Crystal record: CaLaSi2 (Cmcm)

This crystal was modelled from BaLaSi2 (Cmcm) by replacing Ba by Ca.

The geometry is from r2SCAN (500 eV cutoff) under symmetry constraints. Values from the hybrid HSE06 and PBEsol follow a separate relaxation.

Computing times, on virtual CPUs of a shared AMD EPYC server
Method | k-points | One run
r2SCAN | 9×9×6 | 76 s on 1 CPU
PBEsol | 9×9×6 | 57 s on 1 CPU
r2SCAN+D3(BJ) | 9×9×6 | 47 s on 1 CPU
HISS | 7×7×5 | 50 s on 6 CPUs
HSE06 | 7×7×5 | 45 s on 6 CPUs
One run is the wall time to compute the 8-atom cell from scratch, at fixed geometry with those k-points, plus any analysis of its bands, orbitals and charges, which differs between methods.

The resistivity is only the part that phonons cause in a perfect, ordered crystal, by the Boltzmann equation with harmonic phonons and no thermal expansion. In tests, half of 74 compounds measured 1.1 to 2 times r2SCAN's value, or 1.2 to 2.1 times PBEsol's, in part from their defects. A quarter measured more, carbides often several times as much, and a few about a third less than was computed. The mean over directions is the inverse of the mean conductivity, and is near a polycrystal's value. HSE06 tends to make a metal's bands too wide and its moments too large, so a GGA is often nearer to measurement. The density of states is a broadened average over interpolated bands, and can be 20% or more from the value at the Fermi level itself.

The crystal is orthorhombic (Cmcm). Its primitive cell in extended XYZ format, in Å:
8
Lattice="2.2827 -6.5842 0 2.2827 6.5842 0 0 0 6.6195" pbc="T T T"
Si 2.283 -1.222 0.449
Si 2.283 1.222 6.171
Si 2.283 1.222 3.759
Si 2.283 -1.222 2.861
Ca 2.283 -3.647 4.965
Ca 2.283 3.647 1.655
La 2.283 5.881 4.965
La 2.283 -5.881 1.655

At 0 K, r2SCAN finds no imaginary vibration in a supercell of 144 atoms.

Property | r2SCAN | HSE06 | PBEsol
Formation energy (eV/atom) | −0.693 | −0.670 | −0.677
Volume per atom (Å³) | 24.87 | 24.86 | 23.98
Resistivity from phonons at 300 K (mean over directions), in μΩ cm | 49.3 | n/a | 43.0
Bulk modulus (GPa) | n/a | n/a | 58
Density of states at E_F (states/eV per atom) | 0.48 | 0.40 | 0.57
Shear modulus (GPa) | n/a | n/a | 43

It has no band gap in r2SCAN. It has none in HISS or HSE06 either.